Relaxed structures: Ba2LaRuO6

One point defect at a time was put into Ba2LaRuO6: O vacancy (site 2 of 3); Ba vacancy; Ba interstitial. The perfect cell has 30 atoms. Its lattice was held, and the atoms relaxed.

A neutral O vacancy (site 2 of 3) in Ba2LaRuO6 (P-1), 30-atom cell, spin-polarized, not the ground state, relaxed in r2SCAN:
29
Lattice="-3.044 1.7387 4.9916 6.0018 -3.4858 4.9708 9.0146 5.2295 -0.0077" pbc="T T T"
Ba 2.954 1.667 1.112
O 7.319 4.231 1.449
O 6.042 1.74 1.663
Ru 5.937 3.423 2.547
O 3.042 -0.004 3.429
O 10.615 2.783 3.63
O 4.4 -2.487 3.725
Ba 6.028 -0.225 3.691
Ba 0.141 0 3.742
O 1.312 2.74 3.724
O 7.315 2.935 3.903
O 4.686 3.58 3.991
La 3.075 1.841 4.936
La 8.957 1.734 4.999
La 5.921 6.858 5.006
Ba 2.992 -1.623 6.05
O 4.647 0.624 6.137
O 7.645 5.874 6.137
O 10.559 0.559 6.207
O 1.479 0.72 6.226
O 6.146 -1.758 6.31
O 7.365 0.769 6.385
Ba 6.046 3.435 6.376
O 9.093 3.538 6.493
Ru 5.955 -0.085 7.425
Ru 0.013 -0.002 7.433
O 4.503 -0.987 8.477
O 5.787 1.562 8.517
Ba 8.718 1.835 8.692

A neutral O vacancy (site 2 of 3) in Ba2LaRuO6 (P-1), 30-atom cell, spin-polarized, not the ground state, relaxed in PBEsol:
29
Lattice="-3.0189 1.7241 4.9661 5.9413 -3.459 4.9396 8.9254 5.1812 -0.0153" pbc="T T T"
Ba 2.89 1.626 1.084
O 7.228 4.196 1.432
O 6.051 1.71 1.702
Ru 5.872 3.377 2.541
O 3.006 0.018 3.415
O 10.518 2.749 3.597
O 4.352 -2.461 3.695
Ba 5.973 -0.265 3.672
Ba 0.15 0.022 3.703
O 1.311 2.724 3.713
O 7.243 2.993 3.896
O 4.642 3.598 3.988
La 3.055 1.835 4.894
La 8.872 1.715 4.958
La 5.839 6.759 4.961
Ba 2.978 -1.586 6.007
O 4.577 0.617 6.088
O 7.561 5.819 6.112
O 10.437 0.501 6.201
O 1.451 0.724 6.198
O 6.07 -1.772 6.261
O 7.28 0.759 6.319
Ba 6.003 3.389 6.336
O 9.003 3.478 6.441
Ru 5.887 -0.095 7.374
Ru 0.01 0.001 7.393
O 4.447 -0.995 8.438
O 5.725 1.566 8.463
Ba 8.597 1.803 8.592

A neutral Ba vacancy in Ba2LaRuO6 (P-1), 30-atom cell, spin-polarized, not the ground state, relaxed in r2SCAN:
29
Lattice="-3.044 1.7387 4.9916 6.0018 -3.4858 4.9708 9.0146 5.2295 -0.0077" pbc="T T T"
La 0.221 0.12 0.098
O 7.568 4.198 1.371
O 6.176 1.869 1.499
Ru 6.096 3.516 2.528
O 6.105 5.203 3.541
O 2.922 -0.234 3.569
Ba 5.84 0.113 3.598
O 1.167 2.992 3.606
O 10.599 2.647 3.67
O 4.674 2.867 3.706
O 13.364 2.668 3.773
O 7.424 2.814 3.773
Ba 9.026 4.994 3.754
La 2.862 1.804 4.895
La 9.007 1.506 5.046
O 4.502 0.697 6.065
O 7.047 0.758 6.141
Ba 3.009 -1.74 6.228
Ba 5.993 3.473 6.212
O 10.866 0.815 6.267
O 7.669 5.72 6.261
O 1.396 0.573 6.362
O 9.057 3.417 6.542
O 5.817 -1.702 6.606
Ru 5.871 0.052 7.416
Ru 8.997 5.123 7.511
O 5.777 1.788 8.267
O 4.347 -0.442 8.388
Ba 9.194 1.85 8.851

A neutral Ba vacancy in Ba2LaRuO6 (P-1), 30-atom cell, spin-polarized, not the ground state, relaxed in PBEsol (doubtful):
29
Lattice="-3.0189 1.7241 4.9661 5.9413 -3.459 4.9396 8.9254 5.1812 -0.0153" pbc="T T T"
La 0.228 0.117 0.092
O 7.537 4.131 1.384
O 6.13 1.831 1.489
Ru 6.047 3.486 2.503
O 6.031 5.181 3.488
O 2.855 -0.223 3.55
Ba 5.784 0.123 3.578
O 10.466 2.615 3.6
O 1.113 2.934 3.619
O 4.613 2.855 3.654
Ba 8.93 4.952 3.714
O 13.2 2.64 3.797
O 7.338 2.797 3.776
La 2.811 1.8 4.855
La 8.918 1.487 5.013
O 4.478 0.678 5.98
Ba 2.978 -1.716 6.185
O 7.02 0.786 6.166
O 10.804 0.796 6.167
Ba 5.936 3.422 6.18
O 7.617 5.644 6.176
O 1.411 0.578 6.379
O 9.012 3.368 6.512
O 5.752 -1.713 6.58
Ru 5.778 0.046 7.36
Ru 8.906 5.069 7.469
O 5.658 1.779 8.222
O 4.237 -0.421 8.329
Ba 9.107 1.829 8.783

A neutral Ba interstitial in Ba2LaRuO6 (P-1), 30-atom cell, spin-polarized, not the ground state, relaxed in r2SCAN:
{"group": "P-1", "cell": {"a": 6.1, "b": 8.537, "c": 10.422, "alpha": 113.75, "beta": 106.81, "gamma": 90.53}, "sites": [["Ba", "1a", 0, 0, 0], ["Ba", "2i", 0.0165, 0.687, 0.0291], ["Ba", "2i", 0.3261, 0.0775, 0.6654], ["Ba", "2i", 0.3369, 0.5866, 0.669], ["La", "1e", 0.5, 0.5, 0], ["La", "2i", 0.1768, 0.1755, 0.3496], ["O", "2i", 0.01, 0.7261, 0.4821], ["O", "2i", 0.115, 0.8866, 0.3211], ["O", "2i", 0.1389, 0.4442, 0.8229], ["O", "2i", 0.2092, 0.8601, 0.8294], ["O", "2i", 0.2203, 0.4466, 0.3496], ["O", "2i", 0.3345, 0.597, 0.1855], ["O", "2i", 0.3822, 0.0381, 0.1726], ["O", "2i", 0.3983, 0.2162, 0.9908], ["O", "2i", 0.4646, 0.7775, 0.4862], ["Ru", "1d", 0.5, 0, 0], ["Ru", "2i", 0.1699, 0.6652, 0.3378]]}

A neutral Ba interstitial in Ba2LaRuO6 (P-1), 30-atom cell, spin-polarized, not the ground state, relaxed in PBEsol:
{"group": "P-1", "cell": {"a": 6.062, "b": 8.465, "c": 10.32, "alpha": 113.64, "beta": 106.81, "gamma": 90.7}, "sites": [["Ba", "1a", 0, 0, 0], ["Ba", "2i", 0.0143, 0.6856, 0.0272], ["Ba", "2i", 0.3261, 0.0775, 0.6661], ["Ba", "2i", 0.3371, 0.5863, 0.668], ["La", "1e", 0.5, 0.5, 0], ["La", "2i", 0.1764, 0.1749, 0.3486], ["O", "2i", 0.0112, 0.7267, 0.4833], ["O", "2i", 0.1117, 0.8866, 0.3188], ["O", "2i", 0.1393, 0.4449, 0.8222], ["O", "2i", 0.2097, 0.8594, 0.8296], ["O", "2i", 0.2229, 0.4474, 0.3517], ["O", "2i", 0.3334, 0.597, 0.1847], ["O", "2i", 0.3837, 0.0406, 0.1731], ["O", "2i", 0.397, 0.2162, 0.9894], ["O", "2i", 0.4654, 0.7799, 0.4863], ["Ru", "1d", 0.5, 0, 0], ["Ru", "2i", 0.1699, 0.6661, 0.338]]}
